Relaxed structures: La2Y3

Films of La2Y3 with (11-20) faces were cut to different thicknesses. Each has the bulk's composition, and bare surfaces. Indices refer to the conventional cell of the ordered crystal (R-3m). On the cubic axes of the simpler crystal in which Y and La aren't told apart, (11-20) is of the type {110}. The in-plane lattice was held at the bulk's, and all atoms relaxed.

The (11-20) surface of La2Y3 (R-3m), 3.6 Å film, relaxed in r2SCAN (doubtful: the cells may differ in a second way, such as a distortion that only some of them made, so their differences needn't come from the stated change):
10
Lattice="14.9506 -0.0062 0 -0.9004 6.2999 0 0 0 14.791" pbc="T T F"
La 11.61 2.535 6.329
La 2.44 3.759 6.329
Y 0 0 6.492
Y 5.865 1.299 6.479
Y 8.185 4.994 6.479
Y 8.635 1.844 8.312
Y -0.45 3.15 8.299
Y 5.415 4.449 8.312
La 2.891 0.609 8.462
La 11.16 5.685 8.462

The (11-20) surface of La2Y3 (R-3m), 3.6 Å film, relaxed in PBEsol (doubtful: the cells may differ in a second way, such as a distortion that only some of them made, so their differences needn't come from the stated change):
10
Lattice="14.6173 0 0 -0.8778 6.1417 0 0 0 14.791" pbc="T T F"
La 11.36 2.161 6.43
La 2.379 3.981 6.43
Y 0 0 6.503
Y 5.754 1.071 6.503
Y 7.986 5.071 6.503
Y 8.425 2 8.288
Y -0.439 3.071 8.288
Y 5.315 4.142 8.288
La 2.818 0.91 8.361
La 10.922 5.231 8.361

The (11-20) surface of La2Y3 (R-3m), 5.4 Å film, relaxed in r2SCAN:
15
Lattice="14.9506 -0.0062 0 -0.9004 6.2999 0 0 0 16.582" pbc="T T F"
La 11.898 0.641 6.467
La 2.152 5.652 6.467
Y 5.835 1.694 6.61
Y -0.45 3.15 6.629
Y 8.216 4.6 6.61
Y 0 0 8.291
Y 8.804 1.399 8.291
La 2.718 2.314 8.291
La 11.332 3.98 8.291
Y 5.246 4.895 8.291
Y 5.835 1.694 9.971
Y -0.45 3.15 9.953
Y 8.216 4.6 9.971
La 11.898 0.641 10.115
La 2.152 5.652 10.115

The (11-20) surface of La2Y3 (R-3m), 5.4 Å film, relaxed in PBEsol:
15
Lattice="14.6173 0 0 -0.8778 6.1417 0 0 0 16.582" pbc="T T F"
La 11.638 0.619 6.522
La 2.101 5.523 6.522
Y 5.67 1.702 6.642
Y -0.439 3.071 6.647
Y 8.069 4.44 6.642
Y 0 0 8.291
Y 8.616 1.346 8.291
La 2.636 2.3 8.291
La 11.103 3.842 8.291
Y 5.123 4.796 8.291
Y 5.67 1.702 9.94
Y -0.439 3.071 9.935
Y 8.069 4.44 9.94
La 11.638 0.619 10.06
La 2.101 5.523 10.06

The (11-20) surface of La2Y3 (R-3m), 7.2 Å film, relaxed in r2SCAN:
20
Lattice="14.9506 -0.0062 0 -0.9004 6.2999 0 0 0 18.3729" pbc="T T F"
La 11.904 0.605 6.545
Y 5.897 1.683 6.532
Y -0.45 3.15 6.493
Y 8.153 4.61 6.532
La 2.147 5.689 6.545
La 2.639 2.528 8.187
La 11.411 3.766 8.187
Y 0 0 8.424
Y 8.803 1.366 8.412
Y 5.247 4.928 8.412
Y -0.45 3.15 9.949
Y 5.697 1.778 9.961
Y 8.353 4.516 9.961
La 11.861 0.616 10.186
La 2.189 5.678 10.186
Y 8.603 1.46 11.841
La 2.597 2.539 11.828
La 11.453 3.755 11.828
Y 5.447 4.833 11.841
Y 0 0 11.88

The (11-20) surface of La2Y3 (R-3m), 7.2 Å film, relaxed in PBEsol:
20
Lattice="14.6173 0 0 -0.8778 6.1417 0 0 0 18.3729" pbc="T T F"
La 11.611 0.624 6.616
Y 5.715 1.69 6.587
Y -0.439 3.071 6.559
Y 8.024 4.451 6.587
La 2.129 5.517 6.616
La 2.582 2.435 8.233
La 11.158 3.707 8.233
Y 0 0 8.426
Y 8.605 1.325 8.417
Y 5.134 4.817 8.417
Y -0.439 3.071 9.947
Y 5.573 1.746 9.956
Y 8.166 4.396 9.956
La 11.597 0.636 10.139
La 2.143 5.506 10.139
Y 0 0 11.814
Y 8.463 1.38 11.786
La 2.568 2.446 11.757
La 11.172 3.695 11.757
Y 5.276 4.761 11.786
